Computed properties of NiHg2CdPb2 (R-3m)

The starting structure is that of AuGa2 (Fm-3m), with Au replaced by equal parts of Ni and Cd and Ga replaced by equal parts of Hg and Pb in one ordered arrangement.

Method
Structure relaxed by PBEsol in the program Quantum ESPRESSO. Relaxed separately: the machine-learned potential MACE-MPA-0.

Computing times, on virtual CPUs of a shared server
Method | k-points | One run
PBEsol (Quantum ESPRESSO) | 10×10×10 | 4.9 min on 8 CPUs
MACE-MPA-0 | n/a | under 1 s on 1 CPU
One run is the wall time to compute the 6-atom cell from scratch, at fixed geometry with those k-points, plus any analysis of its bands, orbitals and charges, which differs between methods.

The density of states is a broadened average over interpolated bands, and can be 20% or more from the value at the Fermi level itself. The properties listed below are for a state with no moment on Ni.

Structure
data_NiHg2CdPb2
_symmetry_space_group_name_H-M 'R-3m'
_symmetry_Int_Tables_number 166
_cell_length_a 4.63
_cell_length_b 4.63
_cell_length_c 23.32
_cell_angle_alpha 90
_cell_angle_beta 90
_cell_angle_gamma 120
loop_
_atom_site_label
_atom_site_fract_x
_atom_site_fract_y
_atom_site_fract_z
Ni1 0 0 0.5
Cd1 0 0 0
Hg1 0 0 0.142
Pb1 0 0 0.3897

Stability
At 0 K, MACE-MPA-0 finds no imaginary vibration in a supercell of 48 atoms. In PBEsol it is unstable against its elements.

Properties
Property | PBEsol | MACE-MPA-0
Formation energy (eV/atom) | 0.113 | 0.134
Volume per atom (Å³) | 24.05 | 25.78
Bulk modulus (GPa) | n/a | 44
Density of states at E_F (states/eV per atom) | 0.47 | n/a

It has no band gap in PBEsol.